Relaxed structures: Sc4SiSe3

One point defect at a time was put into Sc4SiSe3: Si vacancy; Se vacancy (site 2 of 2); Si-on-Se antisite (site 2 of 2). The perfect cell has 32 atoms. Its lattice was held, and the atoms relaxed.

Sc4SiSe3 (I4/mmm), relaxed in PBEsol:
{"group": "I4/mmm", "cell": {"a": 5.386, "c": 10.85}, "sites": [["Sc", "4c", 0, 0.5, 0], ["Sc", "4e", 0, 0, 0.2406], ["Se", "2b", 0, 0, 0.5], ["Se", "4d", 0, 0.5, 0.25], ["Si", "2a", 0, 0, 0]]}

A neutral Si vacancy in Sc4SiSe3 (I4/mmm), 32-atom cell, relaxed in r2SCAN:
{"group": "I4/mmm", "cell": {"a": 7.706, "c": 22.019}, "sites": [["Sc", "4e", 0, 0, 0.128], ["Sc", "4e", 0, 0, 0.3798], ["Sc", "8f", 0.25, 0.25, 0.25], ["Sc", "8g", 0, 0.5, 0.1311], ["Sc", "8h", 0.2391, 0.2391, 0.5], ["Se", "4c", 0, 0.5, 0], ["Se", "4e", 0, 0, 0.2513], ["Se", "16m", 0.248, 0.248, 0.1237], ["Si", "2b", 0, 0, 0.5], ["Si", "4d", 0, 0.5, 0.25]]}

A neutral Si vacancy in Sc4SiSe3 (I4/mmm), 32-atom cell, relaxed in PBEsol:
{"group": "I4/mmm", "cell": {"a": 7.617, "c": 21.7}, "sites": [["Sc", "4e", 0, 0, 0.1289], ["Sc", "4e", 0, 0, 0.3784], ["Sc", "8f", 0.25, 0.25, 0.25], ["Sc", "8g", 0, 0.5, 0.1295], ["Sc", "8h", 0.2407, 0.2407, 0.5], ["Se", "4c", 0, 0.5, 0], ["Se", "4e", 0, 0, 0.2515], ["Se", "16m", 0.2483, 0.2483, 0.1239], ["Si", "2b", 0, 0, 0.5], ["Si", "4d", 0, 0.5, 0.25]]}

A neutral Se vacancy (site 2 of 2) in Sc4SiSe3 (I4/mmm), 32-atom cell, relaxed in r2SCAN:
{"group": "I-42m", "cell": {"a": 7.706, "c": 22.019}, "sites": [["Sc", "4e", 0, 0, 0.1256], ["Sc", "4e", 0, 0, 0.3756], ["Sc", "8h", 0, 0.5, 0.1237], ["Sc", "8i", 0.2486, 0.2486, 0.0038], ["Sc", "8i", 0.2497, 0.2497, 0.2434], ["Se", "2a", 0, 0, 0], ["Se", "4c", 0, 0.5, 0], ["Se", "4d", 0, 0.5, 0.25], ["Se", "4e", 0, 0, 0.251], ["Se", "8i", 0.2494, 0.2494, 0.3747], ["Si", "8i", 0.2491, 0.2491, 0.6238]]}

A neutral Se vacancy (site 2 of 2) in Sc4SiSe3 (I4/mmm), 32-atom cell, relaxed in PBEsol:
{"group": "I-42m", "cell": {"a": 7.617, "c": 21.7}, "sites": [["Sc", "4e", 0, 0, 0.1261], ["Sc", "4e", 0, 0, 0.3753], ["Sc", "8h", 0, 0.5, 0.1239], ["Sc", "8i", 0.2479, 0.2479, 0.0028], ["Sc", "8i", 0.2498, 0.2498, 0.2452], ["Se", "2a", 0, 0, 0], ["Se", "4c", 0, 0.5, 0], ["Se", "4d", 0, 0.5, 0.25], ["Se", "4e", 0, 0, 0.2513], ["Se", "8i", 0.2494, 0.2494, 0.3746], ["Si", "8i", 0.2492, 0.2492, 0.6241]]}

A neutral Si-on-Se antisite (site 2 of 2) in Sc4SiSe3 (I4/mmm), 32-atom cell, relaxed in r2SCAN:
{"group": "I-42m", "cell": {"a": 7.706, "c": 22.019}, "sites": [["Sc", "4e", 0, 0, 0.1241], ["Sc", "4e", 0, 0, 0.3786], ["Sc", "8h", 0, 0.5, 0.1245], ["Sc", "8i", 0.2428, 0.2428, 0.5034], ["Sc", "8i", 0.2499, 0.2499, 0.2432], ["Se", "2a", 0, 0, 0], ["Se", "4c", 0, 0.5, 0], ["Se", "4d", 0, 0.5, 0.25], ["Se", "4e", 0, 0, 0.2507], ["Se", "8i", 0.249, 0.249, 0.8735], ["Si", "2b", 0, 0, 0.5], ["Si", "8i", 0.2494, 0.2494, 0.1244]]}

A neutral Si-on-Se antisite (site 2 of 2) in Sc4SiSe3 (I4/mmm), 32-atom cell, relaxed in PBEsol:
{"group": "I-42m", "cell": {"a": 7.617, "c": 21.7}, "sites": [["Sc", "4e", 0, 0, 0.1244], ["Sc", "4e", 0, 0, 0.3778], ["Sc", "8h", 0, 0.5, 0.1245], ["Sc", "8i", 0.2441, 0.2441, 0.5021], ["Sc", "8i", 0.2499, 0.2499, 0.2445], ["Se", "2a", 0, 0, 0], ["Se", "4c", 0, 0.5, 0], ["Se", "4d", 0, 0.5, 0.25], ["Se", "4e", 0, 0, 0.2508], ["Se", "8i", 0.2493, 0.2493, 0.8735], ["Si", "2b", 0, 0, 0.5], ["Si", "8i", 0.2496, 0.2496, 0.1243]]}
